Tetragonal Ti4Al3 from first principles

This crystal was derived from V4Al3 (I4/mmm) by replacing V by Ti.

The geometry is from r2SCAN (our DFT code, 500 eV cutoff) under symmetry constraints. Values from PBEsol (our DFT code) follow a separate relaxation.

Computing times, on virtual CPUs of a shared AMD EPYC server
Method | k-points | One run
r2SCAN (our DFT code) | 11×11×11 | 53 s on 1 CPU
PBEsol (our DFT code) | 11×11×11 | 38 s on 1 CPU
rSCAN (VASP) | 11×11×11 | not given
MS0 (VASP) | 11×11×11 | not given
HSE06 (our DFT code) | 9×9×9 | 41 s on 8 CPUs
HSE12s (our DFT code) | 9×9×9 | 43 s on 8 CPUs
One run is the wall time to compute the 7-atom cell from scratch, at fixed geometry with those k-points, plus any analysis of its bands, orbitals and charges, which differs between methods.

The cell's proportions changed by 60% as it relaxed. The resistivity is only the part that phonons cause in a perfect, ordered crystal, by the Boltzmann equation with harmonic phonons and no thermal expansion. In tests, half of 74 compounds measured 1.1 to 2 times r2SCAN's value, or 1.2 to 2.1 times PBEsol's, in part from their defects. A quarter measured more, carbides often several times as much, and a few about a third less than was computed. With a mean free path under about 3 nm a real metal's resistivity begins to saturate. That is left out, and may be why PBEsol puts titanium's and vanadium's about 25% high. Vanadium's is 60% high in r2SCAN, which makes its coupling too strong. The mean over directions is the inverse of the mean conductivity, and is near a polycrystal's value.

The crystal is tetragonal (I4/mmm). Its primitive cell in POSCAR format:
Ti4Al3
1.0
0 -2.808 0
-2.808 0 0
1.404 -1.404 -14.5894
Al Ti
3 4
Direct
0 0 0
0.2851 0.7149 0.4297
0.7149 0.2851 0.5703
0.1448 0.8552 0.7104
0.8552 0.1448 0.2896
0.428 0.572 0.1439
0.572 0.428 0.8561

Property | r2SCAN | PBEsol
Formation energy (eV/atom) | −0.237 | −0.225
Volume per atom (Å³) | 16.43 | 16.15
Resistivity from phonons at 300 K (mean over directions), in μΩ cm | 76.1 | 69.6
Bulk modulus (GPa) | n/a | 113

It has no band gap in r2SCAN, and the states at the Fermi level are mainly Ti d. It has none in HSE06 or HSE12s either.

At 0 K, r2SCAN finds no imaginary vibration in a supercell of 875 atoms.